Relaxed structures from a DFT study of S on O's site in Y2O3 (Ia-3)

They can include metastable forms and reference structures, such as a clean host or a free molecule. Learned potentials proposed many of the starting structures, and made any amorphous part.

A periodic cell (O95SY64, charge +6), relaxed in r2SCAN:
160
Lattice="-10.6087 -10.6087 0 -10.6087 0 -10.6087 0 -10.6087 -10.6087" pbc="T T T"
Y -10.602 -10.581 -21.179
O -12.128 -12.046 -20.254
O -14.902 -14.397 -19.85
O -17.307 -16.928 -19.732
Y -13.024 -10.791 -18.727
Y -13.658 -15.904 -18.566
Y -10.499 -7.868 -18.286
Y -15.979 -13.25 -18.237
O -9.057 -9.404 -17.579
O -17.308 -14.844 -17.39
O -11.723 -12.199 -17.428
O -14.577 -11.634 -17.406
O -16.841 -19.721 -17.328
O -14.896 -17.37 -17.283
Y -9.746 -11.368 -17.127
O -19.697 -17.251 -16.957
O -14.436 -14.498 -16.963
O -7.441 -11.8 -16.704
O -11.519 -9.652 -16.181
Y -18.369 -18.803 -16.096
Y -13.345 -12.923 -15.988
Y -13.295 -18.199 -15.903
Y -15.921 -15.859 -15.895
Y -10.676 -15.856 -15.916
Y -18.598 -13.57 -15.893
Y -5.334 -10.607 -15.835
O -14.508 -19.839 -14.859
O -17.402 -17.255 -14.892
O -9.706 -10.71 -14.898
O -14.409 -9.239 -14.891
O -12.127 -14.4 -14.807
S -11.134 -10.088 -14.784
O -11.663 -17.33 -14.528
O -16.984 -14.395 -14.521
O -14.814 -12.092 -14.516
O -11.936 -11.366 -14.467
O -6.857 -9.463 -14.452
O -11.598 -6.847 -14.525
O -14.556 -16.943 -14.399
O -19.872 -14.859 -14.413
O -9.221 -14.642 -14.396
Y -15.925 -18.521 -13.58
Y -10.679 -13.34 -13.469
Y -18.253 -15.891 -13.267
Y -12.927 -5.272 -13.274
Y -12.965 -15.924 -13.233
Y -13.779 -10.555 -13.164
Y -3.005 -10.596 -13.232
Y -8.17 -10.559 -13.068
Y -10.636 -18.551 -12.906
Y -15.933 -13.277 -12.912
Y -5.294 -13.273 -12.913
Y -10.762 -7.886 -12.794
O -9.259 -16.919 -12.129
O -14.552 -14.865 -12.075
O -9.542 -12.056 -12.093
O -17.305 -11.664 -12.076
O -6.668 -11.652 -12.09
O -12.07 -9.601 -12.06
O -9.272 -6.368 -12.125
O -11.992 -20.178 -12.006
O -11.665 -14.409 -11.957
O -14.93 -9.098 -11.983
O -4.277 -9.093 -11.966
O -6.394 -6.788 -11.987
O -11.669 -3.836 -12.005
O -20.187 -12.095 -11.876
O -9.166 -9.194 -11.772
O -6.815 -14.514 -11.667
O -3.836 -11.986 -11.655
O -12.146 -6.699 -11.654
O -12.134 -17.285 -11.624
O -17.429 -14.534 -11.625
O -14.445 -11.996 -11.625
Y -10.623 -5.333 -10.655
Y -13.322 -3.039 -10.677
Y -7.955 -18.175 -10.644
Y -10.625 -15.91 -10.59
Y -5.332 -15.888 -10.612
Y -13.288 -13.613 -10.571
Y -18.549 -12.949 -10.606
Y -7.974 -12.932 -10.581
Y -15.909 -10.613 -10.629
Y -10.671 -10.613 -10.565
Y -5.313 -10.609 -10.583
Y -13.306 -8.306 -10.561
Y -2.678 -8.3 -10.575
Y -7.974 -7.599 -10.602
Y -5.314 -5.338 -10.619
O -17.35 -9.163 -9.653
O -9.144 -14.514 -9.567
O -12.14 -11.978 -9.554
O -6.842 -9.234 -9.594
O -14.434 -6.66 -9.581
O -9.155 -3.945 -9.592
O -3.842 -6.705 -9.542
O -9.566 -17.381 -9.245
O -14.864 -14.465 -9.225
O -16.957 -12.104 -9.19
O -6.396 -12.094 -9.232
O -11.675 -9.113 -9.216
O -9.585 -6.793 -9.229
O -12.067 -4.37 -9.21
O -11.996 -14.887 -9.09
O -9.273 -11.642 -9.146
O -14.56 -9.56 -9.115
O -3.96 -9.59 -9.108
O -6.717 -6.344 -9.108
O -1.096 -9.203 -9.004
O -9.303 -1.012 -8.765
Y -10.742 -2.853 -8.472
Y -10.646 -13.245 -8.275
Y -5.348 -7.969 -8.289
Y -15.869 -7.879 -8.341
Y -17.997 -10.486 -8.096
Y -8.285 -15.84 -7.963
Y -2.967 -5.372 -7.953
Y -8.322 -5.327 -7.995
Y -12.969 -10.594 -7.921
Y -7.67 -10.588 -7.949
Y -5.223 -2.748 -7.688
Y -10.652 -7.931 -7.592
O -14.697 -11.663 -6.786
O -9.275 -9.52 -6.785
O -1.383 -6.52 -6.77
O -12.014 -6.276 -6.764
O -6.658 -4.261 -6.828
O -9.593 -14.403 -6.674
O -11.726 -12.081 -6.669
O -6.393 -9.105 -6.674
O -4.24 -6.853 -6.663
O -9.6 -3.601 -6.665
O -3.794 -3.96 -6.373
O -6.836 -11.965 -6.348
O -12.151 -9.203 -6.334
O -9.15 -6.578 -6.319
Y -7.821 -3.206 -5.352
Y -10.601 -15.885 -5.298
Y -13.286 -12.918 -5.285
Y -10.642 -10.589 -5.282
Y -5.371 -10.6 -5.307
Y -8.004 -8.275 -5.293
Y -5.258 -5.356 -5.314
Y -2.689 -7.591 -5.221
O -6.81 -6.651 -4.271
O -1.513 -3.931 -4.27
O -9.146 -11.965 -4.213
O -9.594 -9.1 -3.899
O -6.282 -3.849 -3.937
O -4.308 -1.471 -3.916
O -12.023 -11.648 -3.791
O -6.704 -9.545 -3.792
O -3.891 -6.376 -3.838
Y -10.626 -13.236 -2.969
Y -5.36 -7.932 -3.002
Y -8.32 -10.593 -2.625
Y -7.619 -5.289 -2.635
O -3.947 -4.283 -1.531
O -6.366 -6.756 -1.405
O -9.146 -9.209 -0.994

A periodic cell (O47SY32, charge +6), relaxed in r2SCAN:
80
Lattice="0 0 -10.6087 0 10.6087 0 10.6087 0 0" pbc="T T T"
Y 7.956 7.603 -10.586
Y 5.317 10.583 -10.572
Y 7.969 2.295 -10.537
Y 10.572 5.336 -10.545
Y 5.369 5.397 -10.469
Y 2.695 8.216 -10.499
Y 10.508 10.463 -10.54
Y 2.506 2.969 -10.288
O 6.781 3.914 -9.558
O 9.104 9.212 -9.559
O 3.713 1.328 -9.525
O 1.473 6.669 -9.548
O 9.636 1.444 -9.216
O 3.883 4.213 -9.206
O 6.335 6.796 -9.205
O 4.255 9.113 -9.182
O 6.679 1.032 -9.111
O 0.949 3.827 -9.123
O 9.209 6.347 -9.091
O 1.364 9.571 -9.081
Y 5.341 2.638 -8.312
Y 10.594 7.917 -8.285
Y 8.28 10.594 -7.966
Y 7.626 5.289 -7.926
Y 2.295 5.361 -7.943
Y 2.97 10.551 -7.893
Y 5.298 7.933 -7.596
Y 10.577 2.625 -7.532
O 9.219 4.23 -6.773
O 3.933 6.319 -6.796
O 6.694 9.539 -6.804
O 4.327 1.473 -6.654
O 6.309 3.801 -6.67
O 1.034 6.795 -6.682
O 9.528 9.067 -6.697
O 1.427 1.101 -6.53
O 9.1 1.32 -6.327
O 1.509 3.979 -6.344
O 6.803 6.677 -6.343
O 3.829 9.228 -6.278
Y 2.838 2.535 -5.558
Y 7.965 2.979 -5.366
Y 10.513 10.439 -5.427
Y 5.429 10.517 -5.414
Y 10.577 5.332 -5.325
Y 5.348 5.355 -5.298
Y 2.647 7.578 -5.348
Y 7.936 8.255 -5.288
O 6.723 1.365 -4.253
O 1.446 9.214 -4.313
O 3.93 3.927 -4.158
O 9.109 6.678 -4.24
O 9.625 3.731 -3.953
O 4.208 6.813 -3.899
O 6.34 9.115 -3.913
O 6.787 4.304 -3.839
O 1.334 6.364 -3.793
O 9.235 9.581 -3.813
O 3.489 1.368 -3.484
Y 5.625 2.723 -3.028
Y 10.529 7.931 -2.977
Y 2.891 5.414 -2.69
Y 2.454 10.054 -2.654
S 2.667 2.427 -2.642
Y 8.311 5.355 -2.634
Y 7.634 10.57 -2.621
Y 5.389 7.867 -2.305
Y 10.403 2.8 -2.227
O 1.83 1.476 -1.7
O 3.716 3.013 -1.698
O 9.327 1.041 -1.479
O 4.014 9.406 -1.45
O 6.38 1.54 -1.358
O 1.375 4.166 -1.372
O 6.686 6.269 -1.445
O 9.562 6.809 -1.347
O 1.099 9.093 -1.337
O 9.077 3.94 -1.027
O 3.809 6.534 -1.024
O 6.82 9.226 -1.031

A periodic cell (O47SY32, charge +6), relaxed in r2SCAN:
80
Lattice="0 0 -10.6087 0 10.6087 0 10.6087 0 0" pbc="T T T"
Y 7.886 2.279 -10.602
Y 10.592 5.371 -10.578
Y 0.034 10.537 -10.604
O 3.807 1.373 -9.603
O 6.796 3.913 -9.601
O 1.507 6.718 -9.614
O 9.125 9.185 -9.637
O 6.336 6.788 -9.254
O 6.671 1.01 -9.172
O 3.94 4.274 -9.168
O 4.279 9.118 -9.247
O 9.507 1.412 -9.077
O 1.115 3.855 -9.079
O 9.235 6.343 -9.091
O 1.377 9.581 -9.086
Y 5.315 2.65 -8.395
Y 0.006 7.947 -8.376
Y 8.174 10.416 -8.163
Y 2.435 5.471 -8.145
Y 7.581 5.31 -8.008
Y 3.041 10.578 -8.003
Y 10.598 2.651 -7.751
Y 5.304 7.945 -7.642
O 4.409 1.431 -6.755
O 9.195 4.159 -6.785
O 3.928 6.344 -6.797
O 1.063 6.757 -6.753
O 9.533 9.123 -6.768
O 6.681 9.551 -6.801
O 1.433 1.126 -6.68
O 6.228 3.848 -6.729
O 6.829 6.684 -6.366
O 3.788 9.214 -6.362
O 0.943 3.521 -5.563
O 9.707 1.77 -5.527
Y 0.153 10.251 -5.467
Y 3.014 2.289 -5.446
Y 7.66 3.044 -5.383
Y 10.432 5.62 -5.432
Y 5.313 5.395 -5.299
Y 2.698 7.589 -5.303
Y 7.904 8.307 -5.301
Y 5.309 10.508 -5.308
S 0.078 2.605 -4.69
O 6.774 1.361 -4.338
O 3.827 3.955 -4.335
O 9.037 6.67 -4.21
O 1.562 9.25 -4.22
O 9.754 3.6 -3.962
O 3.801 1.084 -3.869
O 1.286 6.333 -3.892
O 4.233 6.806 -3.922
O 6.378 9.109 -3.922
O 9.326 9.589 -3.898
O 6.762 4.236 -3.838
Y 5.3 2.655 -2.976
Y 0 7.952 -2.929
Y 2.958 5.32 -2.664
Y 7.652 10.6 -2.671
Y 8.237 5.364 -2.561
Y 2.414 10.501 -2.563
Y 5.319 7.941 -2.323
Y 10.588 2.677 -1.921
O 6.681 6.341 -1.52
O 3.956 9.543 -1.515
O 9.244 1.032 -1.412
O 6.361 1.486 -1.431
O 4.245 3.814 -1.429
O 1.368 4.276 -1.401
O 9.556 6.784 -1.362
O 1.076 9.103 -1.358
O 1.513 1.363 -1.115
O 3.807 6.672 -1.064
O 6.818 9.235 -1.07
O 9.109 3.935 -1.006
Y 2.727 3.005 -0.009
Y 5.308 5.305 -0.044
Y 7.917 7.601 -0.021
Y 2.708 8.291 -0.008
Y 5.31 10.595 -0.042

A periodic cell (O47SY32, charge +6), relaxed in HSE06:
80
Lattice="0 0 -10.6087 0 10.6087 0 10.6087 0 0" pbc="T T T"
Y 5.309 0.027 -10.552
Y 7.868 2.396 -10.545
Y 0.023 5.328 -10.535
Y 2.875 8.182 -10.43
Y 0.102 0.143 -10.303
O 3.791 1.379 -9.599
O 6.829 3.945 -9.573
O 1.515 6.697 -9.562
O 9.196 9.322 -9.567
O 9.531 1.569 -9.258
O 6.386 6.815 -9.253
O 1.074 3.793 -9.245
O 4.326 9.129 -9.194
O 1.456 9.558 -9.179
O 6.68 1.079 -9.131
O 3.953 4.278 -9.149
O 9.244 6.39 -9.13
Y 5.33 2.713 -8.324
Y 0.015 7.915 -8.327
Y 3.068 0.01 -7.968
Y 8.242 0.013 -7.97
Y 2.356 5.315 -7.974
Y 7.641 5.316 -7.974
Y 0.018 2.709 -7.608
Y 5.332 7.92 -7.63
O 4.339 1.495 -6.758
O 9.244 4.239 -6.813
O 3.952 6.355 -6.801
O 6.686 9.548 -6.811
O 1.457 1.074 -6.727
O 6.376 3.819 -6.698
O 1.071 6.824 -6.7
O 9.543 9.064 -6.674
O 1.52 3.935 -6.386
O 6.827 6.685 -6.376
O 3.805 9.246 -6.358
O 9.2 1.309 -6.336
Y 0.092 10.466 -5.628
Y 2.896 2.457 -5.527
Y 0.029 5.295 -5.402
Y 7.867 8.226 -5.396
Y 5.308 10.594 -5.392
Y 7.968 2.973 -5.329
Y 5.357 5.322 -5.327
Y 2.714 7.594 -5.344
O 6.701 1.386 -4.287
O 3.879 3.959 -4.298
O 9.144 6.742 -4.264
O 1.435 9.294 -4.167
O 9.685 3.772 -3.966
O 6.365 9.112 -3.957
O 3.783 1.134 -3.902
O 1.435 6.278 -3.871
O 4.294 6.807 -3.936
O 6.749 4.258 -3.837
O 9.319 9.813 -3.575
Y 0.054 7.654 -3.07
Y 5.314 2.742 -3.027
Y 7.263 0.012 -2.668
S 10.265 0.036 -2.696
Y 3.08 5.321 -2.67
Y 8.28 5.309 -2.662
Y 2.524 10.604 -2.663
Y 5.324 7.888 -2.306
Y 0.073 2.972 -2.245
O 9.323 0.853 -1.804
O 0.256 9.621 -1.745
O 1.427 4.376 -1.465
O 6.747 6.365 -1.505
O 6.359 1.516 -1.378
O 4.294 3.838 -1.403
O 9.649 6.772 -1.389
O 3.809 9.499 -1.441
O 1.446 1.403 -1.261
O 9.158 3.864 -1.071
O 3.875 6.681 -1.037
O 6.715 9.244 -1.047
Y 2.719 3.044 -0.004
Y 5.358 5.317 -0.01
Y 7.982 7.656 -0.012

A periodic cell (O47SY32, charge +5, net moment 1 μB), relaxed in HSE06:
80
Lattice="0 0 -10.6087 0 10.6087 0 10.6087 0 0" pbc="T T T"
Y 5.31 0.001 -10.557
Y 2.713 8.257 -10.564
Y 7.885 2.395 -10.539
Y 0.012 5.343 -10.532
Y 0.118 10.601 -10.418
O 3.785 1.381 -9.618
O 6.814 3.948 -9.577
O 1.499 6.705 -9.557
O 9.169 9.275 -9.589
O 9.563 1.518 -9.309
O 1.068 3.809 -9.248
O 6.367 6.809 -9.246
O 4.256 9.129 -9.234
O 6.683 1.085 -9.13
O 3.933 4.27 -9.146
O 9.229 6.367 -9.119
O 1.391 9.586 -9.04
Y 5.323 2.706 -8.334
Y -0.001 7.904 -8.318
Y 3.056 0.008 -7.982
Y 8.248 0.004 -8.004
Y 2.34 5.331 -7.975
Y 7.621 5.314 -7.969
Y 5.293 7.938 -7.658
Y 0.01 2.712 -7.633
O 4.329 1.506 -6.756
O 9.234 4.247 -6.807
O 3.935 6.362 -6.794
O 6.664 9.555 -6.829
O 1.456 1.113 -6.737
O 6.362 3.82 -6.699
O 1.062 6.833 -6.689
O 9.512 9.058 -6.699
O 9.187 1.312 -6.366
O 1.505 3.953 -6.376
O 6.805 6.69 -6.38
O 3.794 9.251 -6.36
Y 0.098 10.465 -5.692
Y 2.875 2.446 -5.508
Y 0.013 5.336 -5.376
Y 7.866 8.222 -5.399
Y 5.291 10.599 -5.384
Y 7.962 2.98 -5.331
Y 5.344 5.33 -5.324
Y 2.698 7.609 -5.342
O 6.7 1.387 -4.286
O 3.865 3.969 -4.293
O 9.152 6.786 -4.231
O 1.397 9.343 -4.22
O 9.665 3.803 -3.964
O 6.379 9.117 -3.96
O 3.762 1.126 -3.895
O 4.286 6.824 -3.94
O 6.732 4.258 -3.842
O 1.424 6.332 -3.842
O 9.342 9.799 -3.593
Y 5.293 2.731 -3.021
Y 0.115 7.751 -2.941
S 10.292 0.152 -2.825
Y 7.273 0.01 -2.664
Y 3.07 5.344 -2.669
Y 8.275 5.34 -2.672
Y 2.485 10.521 -2.601
Y 5.329 7.902 -2.304
Y 0.064 3.002 -2.248
O 9.346 0.856 -1.814
O 1.421 4.396 -1.462
O 6.715 6.352 -1.5
O 3.971 9.551 -1.485
O 6.382 1.518 -1.378
O 4.275 3.845 -1.399
O 9.59 6.754 -1.374
O 1.413 1.421 -1.313
O 1.044 9.118 -1.334
O 9.152 3.875 -1.069
O 3.845 6.71 -1.048
O 6.768 9.239 -1.045
Y 2.701 3.042 -0.009
Y 5.32 5.335 -0.005
Y 7.969 7.628 -0.006

A periodic cell (O47SY32, charge +4), relaxed in HSE06:
80
Lattice="0 0 -10.6087 0 10.6087 0 10.6087 0 0" pbc="T T T"
Y 5.314 0.001 -10.564
Y 7.913 2.373 -10.566
Y 0.021 5.35 -10.546
Y 2.752 8.21 -10.539
Y 0.121 10.523 -10.524
O 3.795 1.384 -9.609
O 6.834 3.933 -9.579
O 9.171 9.245 -9.607
O 1.51 6.681 -9.527
O 9.593 1.483 -9.344
O 1.069 3.811 -9.247
O 6.359 6.797 -9.239
O 4.29 9.155 -9.207
O 6.7 1.084 -9.141
O 3.941 4.261 -9.143
O 9.236 6.361 -9.116
O 1.385 9.591 -9.047
Y 5.334 2.696 -8.337
Y 0.011 7.911 -8.316
Y 3.04 0.009 -7.985
Y 8.269 0 -8.03
Y 2.344 5.316 -7.961
Y 7.625 5.314 -7.965
Y 0.003 2.702 -7.645
Y 5.303 7.948 -7.642
O 4.317 1.514 -6.751
O 9.235 4.254 -6.803
O 3.939 6.365 -6.79
O 6.672 9.569 -6.827
O 1.438 1.115 -6.722
O 6.362 3.827 -6.698
O 1.065 6.829 -6.682
O 9.522 9.072 -6.707
O 9.16 1.335 -6.404
O 1.496 3.949 -6.364
O 6.817 6.7 -6.366
O 3.791 9.251 -6.361
Y 0.054 10.498 -5.644
Y 2.857 2.43 -5.491
Y 0.009 5.353 -5.356
Y 7.884 8.252 -5.381
Y 5.278 10.601 -5.379
Y 7.959 2.986 -5.329
Y 5.343 5.336 -5.318
Y 2.685 7.619 -5.331
O 6.677 1.4 -4.298
O 3.854 3.973 -4.294
O 9.151 6.798 -4.229
O 1.405 9.332 -4.238
O 9.651 3.825 -3.959
O 6.359 9.121 -3.964
O 3.739 1.113 -3.88
O 4.279 6.825 -3.936
O 6.725 4.265 -3.835
O 1.409 6.366 -3.82
O 9.265 9.844 -3.696
Y 5.276 2.724 -3.023
S 10.257 0.204 -2.866
Y 0.12 7.838 -2.906
Y 7.28 0.022 -2.674
Y 3.051 5.349 -2.666
Y 8.292 5.356 -2.676
Y 2.443 10.47 -2.564
Y 0.032 2.963 -2.257
Y 5.336 7.905 -2.304
O 9.266 0.975 -1.852
O 1.412 4.371 -1.47
O 6.72 6.347 -1.497
O 4.014 9.554 -1.488
O 6.365 1.527 -1.382
O 4.263 3.837 -1.4
O 9.584 6.776 -1.368
O 1.423 1.405 -1.276
O 1.222 8.957 -1.263
O 9.153 3.901 -1.064
O 3.874 6.681 -1.051
O 6.79 9.238 -1.046
Y 2.688 3.027 -0.014
Y 5.332 5.311 -0.01
Y 7.965 7.617 -0.004

A periodic cell (O47SY32, charge +3, net moment 1 μB), relaxed in HSE06:
80
Lattice="0 0 -10.6087 0 10.6087 0 10.6087 0 0" pbc="T T T"
Y 7.92 2.275 -10.586
Y 2.687 2.999 -10.575
Y 5.295 5.297 -10.598
Y 7.942 7.61 -10.582
Y 2.672 8.267 -10.577
Y 5.307 10.586 -10.598
Y 10.607 10.554 -10.587
Y 0.004 5.34 -10.545
O 3.8 1.363 -9.561
O 6.798 3.91 -9.568
O 9.138 9.201 -9.585
O 1.507 6.677 -9.535
O 9.582 1.473 -9.25
O 1.041 3.796 -9.168
O 6.344 6.774 -9.222
O 4.249 9.111 -9.212
O 6.676 1.023 -9.145
O 3.919 4.253 -9.111
O 9.231 6.335 -9.081
O 1.375 9.577 -9.081
Y 5.324 2.64 -8.357
Y 10.607 7.95 -8.331
Y 2.336 5.33 -7.979
Y 7.601 5.294 -7.962
Y 8.23 10.546 -8.01
Y 3.009 10.578 -7.951
Y 10.557 2.602 -7.595
Y 5.292 7.927 -7.614
O 3.919 6.334 -6.758
O 6.659 9.516 -6.779
O 4.364 1.447 -6.729
O 6.298 3.796 -6.693
O 9.212 4.218 -6.723
O 1.06 6.828 -6.691
O 9.518 9.015 -6.704
O 1.419 1.081 -6.601
O 8.985 1.26 -6.453
O 6.801 6.658 -6.352
O 1.505 3.957 -6.294
O 3.803 9.215 -6.341
Y 10.493 10.427 -5.452
Y 2.961 2.382 -5.435
Y 7.813 2.898 -5.418
Y 10.59 5.49 -5.397
Y 5.341 5.342 -5.275
Y 2.677 7.627 -5.28
Y 7.898 8.26 -5.289
Y 5.31 10.534 -5.295
S 0.246 2.568 -4.66
O 6.738 1.343 -4.251
O 3.899 3.949 -4.251
O 9.091 6.624 -4.222
O 1.459 9.324 -4.24
O 9.783 3.582 -3.945
O 4.253 6.796 -3.903
O 6.34 9.09 -3.904
O 3.801 1.089 -3.847
O 6.801 4.201 -3.825
O 1.351 6.367 -3.829
O 9.224 9.544 -3.84
Y 5.324 2.652 -2.964
Y 10.601 7.957 -2.958
Y 2.99 5.305 -2.641
Y 8.246 5.357 -2.569
Y 2.402 10.489 -2.574
Y 7.606 10.587 -2.641
Y 5.31 7.93 -2.286
Y 10.599 2.687 -1.961
O 9.234 1.029 -1.463
O 6.684 6.331 -1.484
O 3.94 9.53 -1.48
O 6.343 1.464 -1.377
O 4.255 3.81 -1.372
O 1.383 4.285 -1.403
O 1.078 9.08 -1.354
O 9.553 6.796 -1.348
O 1.519 1.356 -1.14
O 9.104 3.94 -1.024
O 3.813 6.669 -1.034
O 6.792 9.211 -1.034

A periodic cell (O47SY32, charge +2), relaxed in HSE06:
80
Lattice="0 0 -10.6087 0 10.6087 0 10.6087 0 0" pbc="T T T"
Y 7.904 2.269 -10.564
Y 2.696 3.005 -10.577
Y 5.315 5.294 -10.599
Y 7.947 7.608 -10.586
Y 2.664 8.272 -10.58
Y 10.596 10.542 -10.567
Y 5.298 10.589 -10.602
Y 0.009 5.354 -10.545
O 3.808 1.365 -9.558
O 9.127 9.196 -9.565
O 6.795 3.909 -9.543
O 1.483 6.699 -9.55
O 9.579 1.476 -9.239
O 1.034 3.791 -9.241
O 6.358 6.771 -9.221
O 4.256 9.103 -9.223
O 6.665 1.021 -9.132
O 3.941 4.251 -9.124
O 9.231 6.341 -9.079
O 1.375 9.557 -9.085
Y 5.318 2.642 -8.328
Y 10.606 7.939 -8.301
Y 2.361 5.337 -7.991
Y 8.236 10.556 -7.994
Y 7.622 5.286 -7.945
Y 3.004 10.582 -7.948
Y 0.011 2.624 -7.595
Y 5.305 7.937 -7.614
O 3.942 6.351 -6.765
O 6.659 9.529 -6.768
O 1.413 1.03 -6.689
O 4.323 1.471 -6.715
O 6.334 3.788 -6.677
O 9.246 4.21 -6.72
O 1.06 6.826 -6.668
O 9.502 9.036 -6.699
O 9.02 1.285 -6.452
O 1.592 3.994 -6.462
O 6.805 6.657 -6.354
O 3.81 9.219 -6.346
Y 2.84 2.444 -5.469
Y 7.873 2.903 -5.381
Y 0.08 5.36 -5.375
Y 10.502 10.448 -5.438
Y 5.344 5.331 -5.281
Y 2.683 7.626 -5.288
Y 7.911 8.245 -5.283
Y 5.285 10.563 -5.293
S 0.28 2.359 -4.375
O 6.741 1.345 -4.253
O 3.883 3.955 -4.263
O 9.132 6.584 -4.245
O 1.469 9.32 -4.242
O 3.775 1.102 -3.853
O 9.765 3.543 -3.904
O 4.267 6.796 -3.905
O 6.335 9.098 -3.907
O 6.788 4.205 -3.818
O 1.388 6.362 -3.82
O 9.214 9.515 -3.836
Y 5.303 2.644 -2.987
Y 10.605 7.942 -2.98
Y 3.001 5.3 -2.637
Y 8.264 5.34 -2.583
Y 2.373 10.521 -2.574
Y 7.608 10.589 -2.641
Y 5.312 7.935 -2.289
Y 10.572 2.681 -1.871
O 6.694 6.333 -1.495
O 3.926 9.543 -1.494
O 9.2 1.008 -1.413
O 6.327 1.466 -1.379
O 4.269 3.812 -1.38
O 1.389 4.301 -1.407
O 9.552 6.804 -1.361
O 1.067 9.082 -1.36
O 1.513 1.347 -1.076
O 9.063 3.963 -0.98
O 3.824 6.673 -1.028
O 6.789 9.213 -1.032

A periodic cell (O47SY32), relaxed in HSE06:
80
Lattice="0 0 -10.6087 0 10.6087 0 10.6087 0 0" pbc="T T T"
Y 7.904 2.288 -10.567
Y 2.644 3.005 -10.581
Y 5.293 5.3 -10.597
Y 10.592 5.358 -10.553
Y 7.934 7.612 -10.594
Y 10.601 10.598 -10.59
O 3.82 1.371 -9.583
O 1.485 6.694 -9.556
O 9.112 9.22 -9.574
O 6.771 3.918 -9.533
O 4.27 9.082 -9.255
O 9.548 1.487 -9.224
O 1.016 3.819 -9.22
O 6.346 6.766 -9.212
O 6.667 1.022 -9.132
O 3.915 4.249 -9.099
O 9.213 6.354 -9.083
O 1.382 9.538 -9.122
Y 5.323 2.645 -8.32
Y 10.605 7.933 -8.312
Y 2.3 5.319 -7.956
Y 3.031 10.57 -7.99
Y 8.264 10.587 -7.976
Y 7.618 5.276 -7.925
Y 0.009 2.62 -7.594
Y 5.298 7.927 -7.61
O 1.422 1.007 -6.901
O 3.929 6.327 -6.783
O 6.668 9.529 -6.8
O 4.354 1.421 -6.747
O 6.359 3.779 -6.658
O 9.244 4.226 -6.738
O 1.034 6.796 -6.661
O 9.498 9.036 -6.743
O 9.096 1.313 -6.393
O 1.545 3.938 -6.402
O 3.813 9.197 -6.352
O 6.795 6.659 -6.346
Y 2.845 2.382 -5.485
Y 10.604 10.434 -5.484
Y 7.995 2.962 -5.254
Y 5.333 5.298 -5.286
Y 2.662 7.582 -5.294
Y 7.942 8.269 -5.302
Y 5.315 10.568 -5.298
Y 0.022 5.247 -5.245
O 3.853 3.929 -4.281
O 9.127 6.683 -4.258
O 1.502 9.22 -4.266
O 6.798 1.356 -4.243
S 0.845 1.766 -4.063
O 3.926 1.04 -3.856
O 4.266 6.778 -3.91
O 6.354 9.091 -3.917
O 9.236 9.54 -3.863
O 9.482 3.893 -3.798
O 6.672 4.25 -3.79
O 1.387 6.337 -3.793
Y 5.302 2.634 -2.996
Y 10.607 7.956 -3.003
Y 7.639 10.6 -2.658
Y 2.995 5.277 -2.643
Y 8.265 5.347 -2.636
Y 2.316 10.6 -2.639
Y 5.293 7.949 -2.3
Y 10.481 2.79 -2.017
O 6.648 6.365 -1.466
O 3.915 9.562 -1.501
O 9.179 1.055 -1.415
O 6.332 1.477 -1.38
O 4.247 3.799 -1.374
O 1.365 4.331 -1.402
O 9.548 6.832 -1.362
O 1.047 9.129 -1.388
O 1.459 1.398 -1.008
O 3.798 6.672 -1.04
O 6.792 9.227 -1.048
O 9.015 4.011 -0.921
Y 2.641 8.293 -0.01
Y 5.297 10.6 -0.021

A periodic cell (O47SY32, charge -1, net moment 1 μB), relaxed in HSE06:
80
Lattice="0 0 -10.6087 0 10.6087 0 10.6087 0 0" pbc="T T T"
Y 0.009 0.005 -10.581
Y 2.657 3.024 -10.594
Y 7.953 7.627 -10.592
Y 7.898 2.301 -10.543
Y 0.013 5.365 -10.541
O 3.818 1.396 -9.581
O 9.131 9.23 -9.568
O 6.769 3.936 -9.529
O 1.513 6.691 -9.545
O 4.283 9.098 -9.255
O 9.551 1.497 -9.219
O 1.031 3.814 -9.214
O 3.919 4.323 -9.223
O 6.37 6.787 -9.224
O 6.669 1.035 -9.114
O 9.236 6.366 -9.082
O 1.396 9.537 -9.123
Y 5.251 2.729 -8.265
Y 0.03 7.928 -8.298
Y 3.05 10.58 -7.983
Y 8.27 10.6 -7.973
Y 2.369 5.248 -7.9
Y 7.639 5.285 -7.928
Y 0.019 2.635 -7.585
Y 5.319 7.942 -7.613
O 1.437 1.019 -6.911
O 4.411 1.336 -6.753
O 3.934 6.407 -6.801
O 6.696 9.525 -6.789
O 6.454 3.773 -6.668
O 9.251 4.245 -6.738
O 9.522 9.046 -6.732
O 1.05 6.799 -6.648
O 9.113 1.321 -6.387
O 1.446 3.953 -6.364
O 6.798 6.655 -6.357
O 3.827 9.205 -6.345
Y 2.915 2.459 -5.571
Y 0.011 10.462 -5.471
Y 5.276 5.234 -5.365
Y 8.006 2.973 -5.253
Y 2.675 7.602 -5.297
Y 7.948 8.264 -5.303
Y 5.327 10.568 -5.289
Y 0.023 5.264 -5.244
O 1.512 9.239 -4.259
O 6.824 1.357 -4.235
O 3.849 3.929 -4.215
O 9.129 6.7 -4.242
S 0.906 1.806 -4.075
O 3.959 1.041 -3.853
O 4.267 6.779 -3.926
O 6.383 9.091 -3.909
O 9.249 9.555 -3.856
O 9.49 3.901 -3.793
O 6.674 4.251 -3.807
O 1.39 6.359 -3.785
Y 5.312 2.643 -2.995
Y 0.011 7.969 -2.995
Y 2.341 0.01 -2.643
Y 7.65 0 -2.65
Y 3.004 5.289 -2.65
Y 8.267 5.353 -2.645
Y 5.304 7.955 -2.314
Y 10.486 2.791 -2.03
O 6.673 6.393 -1.482
O 3.932 9.573 -1.498
O 9.188 1.062 -1.409
O 6.344 1.489 -1.371
O 4.265 3.81 -1.388
O 1.369 4.336 -1.405
O 9.565 6.838 -1.357
O 1.059 9.139 -1.381
O 3.817 6.692 -1.057
O 1.468 1.404 -1.014
O 6.804 9.241 -1.04
O 9.026 4.017 -0.917
Y 5.311 0.015 -0.002
Y 5.315 5.314 -0.012
Y 2.658 8.294 -0.004
